Computed properties of MgY2ZrN4 (I-42m)

MgY2ZrN4 was derived from MgGa2SnN4 (I-42m) by replacing Ga by In, then replacing Sn by Zr, then replacing In by Y.

Method
The geometry is from r2SCAN (our DFT code, 500 eV cutoff) under symmetry constraints. Values from the hybrid HSE06 (our DFT code), PBEsol (our DFT code) and the machine-learned potential MACE-MPA-0 follow a separate relaxation.

Computing times, on virtual CPUs of a shared AMD EPYC server
Method | k-points | One run
r2SCAN (our DFT code) | 7×7×7 | 44 s on 1 CPU
PBEsol (our DFT code) | 7×7×7 | 24 s on 1 CPU
r2SCAN+D3(BJ)-ATM (our DFT code) | 7×7×7 | 30 s on 1 CPU
mBEEF (VASP) | 7×7×7 | not given
PBE0 (our DFT code) | 3×3×3 | 30 s on 1 CPU
HSE06 (our DFT code) | 3×3×3 | 28 s on 1 CPU
MACE-MPA-0 | n/a | under 1 s on 1 CPU
One run is the wall time to compute the 8-atom cell from scratch, at fixed geometry with those k-points, plus any analysis of its bands, orbitals and charges, which differs between methods. Semilocal runs correct the energies, forces and stresses of PBE0 (our DFT code) and HSE06 (our DFT code) for a coarse k-mesh, and a single run's time leaves them out.

The HSE06 k-mesh is coarse, which can put its gap about 0.05 eV off.

Structure
{"space_group": "I-42m (No. 121)", "abc_angstrom": [5.098, 5.098, 10.04], "angles": [90, 90, 90], "sites": [["N", "8i", 0.2415, 0.2415, 0.3848], ["Mg", "2a", 0, 0, 0], ["Y", "4d", 0, 0.5, 0.25], ["Zr", "2b", 0, 0, 0.5]]}

Y has 4 N at 2.26 Å; Mg has 4 N at 2.19 Å; Zr has 4 N at 2.09 Å.

Properties
Property | r2SCAN | HSE06 | PBEsol | MACE-MPA-0
Band gap (eV) | 2.27 | 2.95 | 1.82 | n/a
Formation energy (eV/atom) | −1.529 | −1.394 | −1.387 | −1.363
Volume per atom (Å³) | 16.31 | 16.21 | 16.04 | 16.60
Mean static permittivity | 11.4 | n/a | 12.0 | n/a
Bulk modulus (GPa) | n/a | 121 | 119 | 108
Harmonic-mean electron mass (m_e) | 0.854 | 0.788 | 0.810 | n/a
Harmonic-mean hole mass (m_e) | 1.46 | 1.44 | 1.40 | n/a
Long-wavelength refractive index | 2.42 | n/a | 2.56 | n/a

In r2SCAN the gap is indirect; the valence edge is mainly N p; the conduction edge is mainly Y d and Zr d. PBE0 typically makes a semiconductor's gap 0.5 eV too wide. The hybrid PBE0 in our DFT code disagrees on the band gap, giving 3.71 eV.

Stability
At 0 K, r2SCAN finds no imaginary vibration at the zone centre.